Relaxed structures: Ni3GeSi2

Biaxial strain was applied to Ni3GeSi2 in the (001) plane. Positive strain is tensile. Indices refer to the conventional cell of the ordered crystal (Pmm2). On the tetragonal axes of the simpler crystal in which Si and Ge aren't told apart, (001) is of the type {001}. The atoms and the rest of the lattice relaxed, so that the only stress is the imposed one.

Ni3GeSi2 (Pmm2), -1% biaxial strain in the (001) plane, relaxed in PBE (VASP):
{"group": "Pmm2", "cell": {"a": 3.141, "b": 3.226, "c": 14.357}, "sites": [["Ge", "1a", 0, 0, 0.6119], ["Ge", "1a", 0, 0, 0.9491], ["Ni", "1a", 0, 0, 0.1186], ["Ni", "1a", 0, 0, 0.4426], ["Ni", "1a", 0, 0, 0.7799], ["Ni", "1d", 0.5, 0.5, 0.2209], ["Ni", "1d", 0.5, 0.5, 0.5478], ["Ni", "1d", 0.5, 0.5, 0.885], ["Si", "1a", 0, 0, 0.2811], ["Si", "1d", 0.5, 0.5, 0.0575], ["Si", "1d", 0.5, 0.5, 0.3843], ["Si", "1d", 0.5, 0.5, 0.7213]]}

Ni3GeSi2 (Pmm2), +1% biaxial strain in the (001) plane, relaxed in PBE (VASP):
{"group": "Pmm2", "cell": {"a": 3.205, "b": 3.291, "c": 14.199}, "sites": [["Ge", "1a", 0, 0, 0.6119], ["Ge", "1a", 0, 0, 0.9487], ["Ni", "1a", 0, 0, 0.1186], ["Ni", "1a", 0, 0, 0.4429], ["Ni", "1a", 0, 0, 0.7802], ["Ni", "1d", 0.5, 0.5, 0.2205], ["Ni", "1d", 0.5, 0.5, 0.5484], ["Ni", "1d", 0.5, 0.5, 0.8852], ["Si", "1a", 0, 0, 0.2809], ["Si", "1d", 0.5, 0.5, 0.057], ["Si", "1d", 0.5, 0.5, 0.3846], ["Si", "1d", 0.5, 0.5, 0.7212]]}

Ni3GeSi2 (Pmm2), +2% biaxial strain in the (001) plane, relaxed in PBE (VASP):
{"group": "Pmm2", "cell": {"a": 3.237, "b": 3.323, "c": 14.132}, "sites": [["Ge", "1a", 0, 0, 0.6118], ["Ge", "1a", 0, 0, 0.9487], ["Ni", "1a", 0, 0, 0.1186], ["Ni", "1a", 0, 0, 0.4431], ["Ni", "1a", 0, 0, 0.7803], ["Ni", "1d", 0.5, 0.5, 0.2203], ["Ni", "1d", 0.5, 0.5, 0.5486], ["Ni", "1d", 0.5, 0.5, 0.8853], ["Si", "1a", 0, 0, 0.2809], ["Si", "1d", 0.5, 0.5, 0.0568], ["Si", "1d", 0.5, 0.5, 0.3846], ["Si", "1d", 0.5, 0.5, 0.7211]]}

Ni3GeSi2 (Pmm2), +2% biaxial strain in the (001) plane, other dimensions held, relaxed in PBE (VASP):
{"group": "Pmm2", "cell": {"a": 3.237, "b": 3.323, "c": 14.273}, "sites": [["Ge", "1a", 0, 0, 0.6115], ["Ge", "1a", 0, 0, 0.9485], ["Ni", "1a", 0, 0, 0.1184], ["Ni", "1a", 0, 0, 0.4425], ["Ni", "1a", 0, 0, 0.7798], ["Ni", "1d", 0.5, 0.5, 0.2208], ["Ni", "1d", 0.5, 0.5, 0.5486], ["Ni", "1d", 0.5, 0.5, 0.8856], ["Si", "1a", 0, 0, 0.2807], ["Si", "1d", 0.5, 0.5, 0.0573], ["Si", "1d", 0.5, 0.5, 0.3848], ["Si", "1d", 0.5, 0.5, 0.7215]]}
